Crystal record: InGa4Sb5 (I-4m2)

This crystal was modelled from InGa4As5 (I-4m2; itself made from GaAs by substitution) by replacing As by Sb.

Method
The geometry is from PBEsol (VASP, 520 eV cutoff) under symmetry constraints. Single-point runs followed with the hybrid HSE06 (VASP). Values from the machine-learned potential PET-OMAD-S+D3(BJ) and r2SCAN (VASP) follow a separate relaxation.

Computing times, on virtual CPUs of a shared server
Method | k-points | One run
PBEsol (VASP) | 6×6×6 | 2.2 min on 2 CPUs
r2SCAN (VASP) | 6×6×6 | 4.9 min on 6 CPUs
HSE06 (VASP) | 3×3×3 | 3.6 min on 8 CPUs
PET-OMAD-S+D3(BJ) | n/a | under 1 s on 1 CPU
One run is the wall time to compute the 10-atom cell from scratch, at fixed geometry with those k-points, plus any analysis of its bands, orbitals and charges, which differs between methods.

Properties
Property | PBEsol | HSE06 | PET-OMAD-S+D3(BJ) | r2SCAN
Band gap (eV) | 0.00 | 0.68 | n/a | 0.20
Formation energy (eV/atom) | −0.099 | n/a | −0.045 | −0.221
Volume per atom (Å³) | 29.76 | n/a | 28.62 | 30.13
Bulk modulus (GPa) | n/a | n/a | 52 | n/a

It has no band gap in PBEsol.

Stability
At 0 K, PET-OMAD-S+D3(BJ) finds no imaginary vibration in a supercell of 40 atoms.

Structure
The crystal is tetragonal (I-4m2). Its primitive cell in extended XYZ format, in Å:
10
Lattice="0.6078 -3.0409 -3.101 0.6078 -3.0409 3.101 -15.1745 -3.0329 -3.101" pbc="T T T"
Ga -5.503 -4.262 -3.101
Ga -8.456 -4.852 0
Ga -11.412 -5.443 -3.101
Ga -2.547 -3.672 0
Sb -10.237 -3.627 -1.551
Sb -12.576 -7.257 -1.551
Sb -0.775 -4.899 -1.551
Sb -4.33 -2.447 -1.551
Sb -6.676 -6.078 -1.551
In 0 0 0

In has 4 Sb at 2.79 Å; Ga has 4 Sb at 2.66 Å.